Relaxed structures: Pt8GeSi3

The amount of Ga in Pt8GeSi3 was varied, by putting it in place of one Si atom (site 1 of 2) in cells of 36 and 24 atoms. In each cell the atoms and the lattice relaxed.

Ga substituting for Si (site 1 of 2) in Pt8GeSi3 (C2/m), 11.1% Ga, relaxed in r2SCAN (VASP):
{"group": "C2/m", "cell": {"a": 11.993, "b": 11.26, "c": 8.961, "beta": 109.77}, "sites": [["Ga", "2a", 0, 0, 0], ["Ge", "2b", 0, 0.5, 0], ["Ge", "4i", 0.1672, 0, 0.6658], ["Pt", "4h", 0, 0.1289, 0.5], ["Pt", "4h", 0, 0.3753, 0.5], ["Pt", "8j", 0.0842, 0.1283, 0.8336], ["Pt", "8j", 0.0847, 0.3743, 0.8304], ["Pt", "8j", 0.1655, 0.3716, 0.1663], ["Pt", "8j", 0.1715, 0.126, 0.1695], ["Pt", "8j", 0.2457, 0.3736, 0.5011], ["Si", "4e", 0.25, 0.25, 0], ["Si", "4i", 0.1656, 0.5, 0.6657], ["Si", "8j", 0.0832, 0.2479, 0.3319]]}

Ga substituting for Si (site 1 of 2) in Pt8GeSi3 (C2/m), 11.1% Ga, relaxed in PBEsol (VASP):
{"group": "C2/m", "cell": {"a": 11.958, "b": 11.208, "c": 8.923, "beta": 109.8}, "sites": [["Ga", "2a", 0, 0, 0], ["Ge", "2b", 0, 0.5, 0], ["Ge", "4i", 0.1673, 0, 0.6656], ["Pt", "4h", 0, 0.1287, 0.5], ["Pt", "4h", 0, 0.3751, 0.5], ["Pt", "8j", 0.0843, 0.128, 0.8336], ["Pt", "8j", 0.0846, 0.3743, 0.8304], ["Pt", "8j", 0.1655, 0.3716, 0.1664], ["Pt", "8j", 0.1715, 0.1259, 0.1694], ["Pt", "8j", 0.2456, 0.3736, 0.5011], ["Si", "4e", 0.25, 0.25, 0], ["Si", "4i", 0.1654, 0.5, 0.6658], ["Si", "8j", 0.0832, 0.2477, 0.3319]]}

Ga substituting for Si (site 1 of 2) in Pt8GeSi3 (C2/m), 16.7% Ga, relaxed in r2SCAN (VASP):
{"group": "C2/m", "cell": {"a": 11.304, "b": 11.337, "c": 8.191, "beta": 133.63}, "sites": [["Ga", "2a", 0, 0, 0], ["Ge", "2b", 0, 0.5, 0], ["Ge", "2d", 0, 0.5, 0.5], ["Pt", "8j", 0.0003, 0.3716, 0.7515], ["Pt", "8j", 0.001, 0.1262, 0.2561], ["Pt", "8j", 0.2462, 0.1256, 0.7454], ["Pt", "8j", 0.2498, 0.3709, 0.7498], ["Si", "2c", 0, 0, 0.5], ["Si", "4e", 0.25, 0.25, 0], ["Si", "4f", 0.25, 0.25, 0.5]]}

Ga substituting for Si (site 1 of 2) in Pt8GeSi3 (C2/m), 16.7% Ga, relaxed in PBEsol (VASP):
{"group": "C2/m", "cell": {"a": 11.257, "b": 11.283, "c": 8.162, "beta": 133.59}, "sites": [["Ga", "2a", 0, 0, 0], ["Ge", "2b", 0, 0.5, 0], ["Ge", "2d", 0, 0.5, 0.5], ["Pt", "8j", 0.0002, 0.3716, 0.7514], ["Pt", "8j", 0.001, 0.1262, 0.2559], ["Pt", "8j", 0.2462, 0.1256, 0.7454], ["Pt", "8j", 0.2498, 0.371, 0.7498], ["Si", "2c", 0, 0, 0.5], ["Si", "4e", 0.25, 0.25, 0], ["Si", "4f", 0.25, 0.25, 0.5]]}
